Relaxed structures: Ge3SnZr2O9

In Ge3SnZr2O9 at 12 GPa, every Ge atom was replaced by Mg or Sr. Each began in the structure of Ge3SnZr2O9, and the atoms and the lattice relaxed at 12 GPa within its symmetry.

Ge3SnZr2O9 (Cmmm), at 12 GPa, relaxed in PBEsol (GPAW):
{"group": "Cmmm", "cell": {"a": 5.711, "b": 16.945, "c": 3.868}, "sites": [["Ge", "2c", 0, 0.5, 0.5], ["Ge", "4j", 0, 0.1367, 0.5], ["O", "2d", 0, 0, 0.5], ["O", "4e", 0.25, 0.25, 0], ["O", "4j", 0, 0.3663, 0.5], ["O", "8p", 0.2277, 0.0867, 0], ["Sn", "2a", 0, 0, 0], ["Zr", "4i", 0, 0.3299, 0]]}

Ge3SnZr2O9 (Cmmm), at 12 GPa, relaxed in r2SCAN+rVV10 (VASP):
{"group": "Cmmm", "cell": {"a": 5.754, "b": 16.979, "c": 3.883}, "sites": [["Ge", "2c", 0, 0.5, 0.5], ["Ge", "4j", 0, 0.1363, 0.5], ["O", "2d", 0, 0, 0.5], ["O", "4e", 0.25, 0.25, 0], ["O", "4j", 0, 0.3671, 0.5], ["O", "8p", 0.2266, 0.0866, 0], ["Sn", "2a", 0, 0, 0], ["Zr", "4i", 0, 0.3299, 0]]}

Mg3SnZr2O9 (Cmmm), at 12 GPa, relaxed in r2SCAN (VASP):
{"group": "Cmmm", "cell": {"a": 5.788, "b": 16.723, "c": 3.828}, "sites": [["Mg", "2c", 0, 0.5, 0.5], ["Mg", "4j", 0, 0.1265, 0.5], ["O", "2d", 0, 0, 0.5], ["O", "4e", 0.25, 0.25, 0], ["O", "4j", 0, 0.379, 0.5], ["O", "8p", 0.217, 0.0899, 0], ["Sn", "2a", 0, 0, 0], ["Zr", "4i", 0, 0.334, 0]]}

Mg3SnZr2O9 (Cmmm), at 12 GPa, relaxed in PBEsol (GPAW):
{"group": "Cmmm", "cell": {"a": 5.747, "b": 16.682, "c": 3.815}, "sites": [["Mg", "2c", 0, 0.5, 0.5], ["Mg", "4j", 0, 0.1284, 0.5], ["O", "2d", 0, 0, 0.5], ["O", "4e", 0.25, 0.25, 0], ["O", "4j", 0, 0.3774, 0.5], ["O", "8p", 0.2182, 0.09, 0], ["Sn", "2a", 0, 0, 0], ["Zr", "4i", 0, 0.3337, 0]]}

Sr3SnZr2O9 (Cmmm), at 12 GPa, relaxed in PBEsol (GPAW):
{"group": "Cmmm", "cell": {"a": 5.668, "b": 17.002, "c": 4.027}, "sites": [["O", "2d", 0, 0, 0.5], ["O", "4e", 0.25, 0.25, 0], ["O", "4j", 0, 0.3338, 0.5], ["O", "8p", 0.2475, 0.0825, 0], ["Sn", "2a", 0, 0, 0], ["Sr", "2c", 0, 0.5, 0.5], ["Sr", "4j", 0, 0.1656, 0.5], ["Zr", "4i", 0, 0.3342, 0]]}

Sr3SnZr2O9 (Cmmm), at 12 GPa, relaxed in r2SCAN+rVV10 (VASP):
{"group": "Cmmm", "cell": {"a": 5.691, "b": 17.071, "c": 4.04}, "sites": [["O", "2d", 0, 0, 0.5], ["O", "4e", 0.25, 0.25, 0], ["O", "4j", 0, 0.3349, 0.5], ["O", "8p", 0.2465, 0.0823, 0], ["Sn", "2a", 0, 0, 0], ["Sr", "2c", 0, 0.5, 0.5], ["Sr", "4j", 0, 0.1647, 0.5], ["Zr", "4i", 0, 0.3342, 0]]}
